Computed properties of LiRbKSb (F-43m)

LiRbKSb was derived from CsRbKSb (F-43m) by replacing Cs by Li.

The geometry is from PBEsol (Quantum ESPRESSO, 45 Ry cutoff) under symmetry constraints. Single-point runs followed with PBEsol+SOC (VASP). Values from the hybrid HSE06 (VASP) and the machine-learned potential PET-OMat-S+D3(BJ) follow a separate relaxation.

Computing times, on virtual CPUs of a shared Intel Xeon server
Method | k-points | One run
PBEsol (Quantum ESPRESSO) | 6×6×6 | 2.1 min on 1 CPU
PBEsol+SOC (VASP) | 6×6×6 | not given
r2SCAN (VASP) | 6×6×6 | not given
HSEsol (VASP) | 3×3×3 | not given
HSE06 (VASP) | 3×3×3 | not given
PET-OMat-S+D3(BJ) | n/a | under 1 s on 1 CPU
One run is the wall time to compute the 4-atom cell from scratch, at fixed geometry with those k-points, plus any analysis of its bands, orbitals and charges, which differs between methods. Semilocal runs correct the energies, forces and stresses of HSEsol (VASP) and HSE06 (VASP) for a coarse k-mesh, and a single run's time leaves them out.

A machine-learned potential finds that this structure, once disturbed, distorts and gains at least 240 meV per atom. The HSE06 k-mesh is coarse, which can put its gap about 0.05 eV off.

data_LiRbKSb
_symmetry_space_group_name_H-M 'F-43m'
_symmetry_Int_Tables_number 216
_cell_length_a 8.3
_cell_length_b 8.3
_cell_length_c 8.3
_cell_angle_alpha 90
_cell_angle_beta 90
_cell_angle_gamma 90
loop_
_atom_site_label
_atom_site_fract_x
_atom_site_fract_y
_atom_site_fract_z
K1 0.25 0.25 0.75
Rb1 0.25 0.25 0.25
Sb1 0 0 0.5
Li1 0 0 0

Property | Method and value
Band gap (eV) | PBEsol gives 0.17, HSE06 gives 0.48, PBEsol+SOC gives 0.04
Formation energy (eV/atom) | PBEsol gives −0.180, HSE06 gives −0.203, PET-OMat-S+D3(BJ) gives −0.163
Volume per atom (Å³) | PBEsol gives 35.74, HSE06 gives 37.36, PET-OMat-S+D3(BJ) gives 35.62
Harmonic-mean electron mass (m_e) | HSE06 gives 0.109
Harmonic-mean hole mass (m_e) | HSE06 gives 1.53
Highest TO phonon at Γ (cm⁻¹) | PBEsol gives 134, PET-OMat-S+D3(BJ) gives 140

At 0 K, PBEsol finds it unstable, with imaginary vibration at the zone centre (down to 84i cm⁻¹).